Crystal record: Zr2AsP (R3m)

This crystal was modelled from Hf2AsP (R3m) by replacing Hf by Zr.

Method
Our DFT code relaxed the cell in PBEsol, with our DFT code's soft PAW datasets, plane waves to 420 eV, Gaussian smearing of 0.1 eV. A copy was also relaxed with the machine-learned potential MACE-MPA-0.

Computing times, on virtual CPUs of a shared AMD EPYC server
Method | k-points | One run
PBEsol (our DFT code) | 13×13×13 | 60 s on 1 CPU
r2SCAN (our DFT code) | 13×13×13 | 85 s on 1 CPU
TASK (VASP) | 13×13×13 | not given
HSE06 (our DFT code) | 11×11×11 | 67 s on 8 CPUs
HSE12s (our DFT code) | 11×11×11 | 70 s on 8 CPUs
MACE-MPA-0 | n/a | under 1 s on 1 CPU
One run is the wall time to compute the 4-atom cell from scratch, at fixed geometry with those k-points, plus any analysis of its bands, orbitals and charges, which differs between methods.

The formation energy's elemental references include orthorhombic P. The plasma energy is the unscreened one, from the bands' slopes on the Fermi surface, which was sampled on a fine grid of its own, and not on the k-mesh. It is not the plasmon's energy, which is shifted by transitions between bands. Among metals that have been measured, Drude fits to optical data mostly come within 10% of such values for simple and noble metals. They are up to about 40% lower for transition metals and their compounds, and lower still for strongly correlated ones. The mean over directions is a root mean square, and can be far from the value in any one direction: here the values in the basal plane and along c differ by a factor of up to 1.6. The product ρλ of resistivity and mean free path follows from the Fermi surface alone, which was sampled on a fine grid of its own, and not on the k-mesh. It assumes one mean free path λ for all electrons, and gives neither ρ nor λ by itself. The smaller it is, the less resistivity a thin film's or wire's surfaces add. As a guide to real films it is rough: among metals that have been measured, fits to resistivity against thickness match it for some, and are larger for most, at times tenfold. The mean over directions is a harmonic one, and can be far from the value in any one direction: here the values in the basal plane and along c differ by a factor of up to 2.4.

Structure
The crystal is trigonal (R3m). Its primitive cell in POSCAR format:
Zr2AsP
1.0
3.6833 0 0
-1.8416 -3.1898 0
0 2.1265 -6.4274
P As Zr
1 1 2
Direct
0.5924 0.1849 0.7773
0.4244 0.8488 0.2732
0 0.0001 0.0001
0.1839 0.3677 0.5516

Properties
Method | Formation energy (eV/atom) | Volume per atom (Å³) | Drude plasma energy (mean over directions), in eV | Resistivity times mean free path, ρλ (mean over directions), in 10⁻¹⁶ Ω m²
PBEsol | −1.374 | 18.88 | 1.64 | 63.7
MACE-MPA-0 | −1.269 | 19.43 | n/a | n/a

It has no band gap in PBEsol, and the states at the Fermi level are mainly Zr d. It has none in HSE06 or HSE12s either.

Stability
At 0 K, PBEsol finds no imaginary vibration in a supercell of 256 atoms.